Relaxed structures: SnSi3

In SnSi3, a fraction x of the Si atoms was replaced by Ge. Every composition used one cell of 4 atoms with 3 of these sites, and the atoms and the lattice relaxed.

SnSi3 (P3m1), relaxed in optB88-vdW (VASP):
{"group": "P3m1", "cell": {"a": 4.055, "c": 6.752}, "sites": [["Si", "1b", "1/3", "2/3", 0.5443], ["Si", "1c", "2/3", "1/3", 0.0847], ["Si", "1c", "2/3", "1/3", 0.4365], ["Sn", "1b", "1/3", "2/3", 0.9345]]}

SnSi2Ge (P3m1), relaxed in PBEsol (GPAW):
{"group": "P3m1", "cell": {"a": 4.067, "c": 6.734}, "sites": [["Ge", "1a", 0, 0, 0.4373], ["Si", "1a", 0, 0, 0.0779], ["Si", "1c", "2/3", "1/3", 0.5495], ["Sn", "1c", "2/3", "1/3", 0.9353]]}

SnSi2Ge (P3m1), relaxed in optB88-vdW (VASP):
{"group": "P3m1", "cell": {"a": 4.123, "c": 6.832}, "sites": [["Ge", "1a", 0, 0, 0.4367], ["Si", "1a", 0, 0, 0.0779], ["Si", "1c", "2/3", "1/3", 0.5497], ["Sn", "1c", "2/3", "1/3", 0.9357]]}

SnSi2Ge (P3m1), relaxed in PBE (CP2K):
{"group": "P3m1", "cell": {"a": 4.125, "c": 6.822}, "sites": [["Ge", "1a", 0, 0, 0.4365], ["Si", "1a", 0, 0, 0.0778], ["Si", "1c", "2/3", "1/3", 0.5493], ["Sn", "1c", "2/3", "1/3", 0.9364]]}

SnSiGe2 (P3m1), relaxed in PBEsol (GPAW):
{"group": "P3m1", "cell": {"a": 4.101, "c": 6.802}, "sites": [["Ge", "1a", 0, 0, 0.083], ["Ge", "1c", "2/3", "1/3", 0.5452], ["Si", "1a", 0, 0, 0.4374], ["Sn", "1c", "2/3", "1/3", 0.9344]]}

SnGe3 (P3m1), relaxed in optB88-vdW (VASP):
{"group": "P3m1", "cell": {"a": 4.235, "c": 7.015}, "sites": [["Ge", "1b", "1/3", "2/3", 0.5504], ["Ge", "1c", "2/3", "1/3", 0.0771], ["Ge", "1c", "2/3", "1/3", 0.4367], ["Sn", "1b", "1/3", "2/3", 0.9359]]}

SnGe3 (P3m1), relaxed in PBE (CP2K):
{"group": "P3m1", "cell": {"a": 4.241, "c": 7.01}, "sites": [["Ge", "1b", "1/3", "2/3", 0.5497], ["Ge", "1c", "2/3", "1/3", 0.0774], ["Ge", "1c", "2/3", "1/3", 0.4365], ["Sn", "1b", "1/3", "2/3", 0.9365]]}
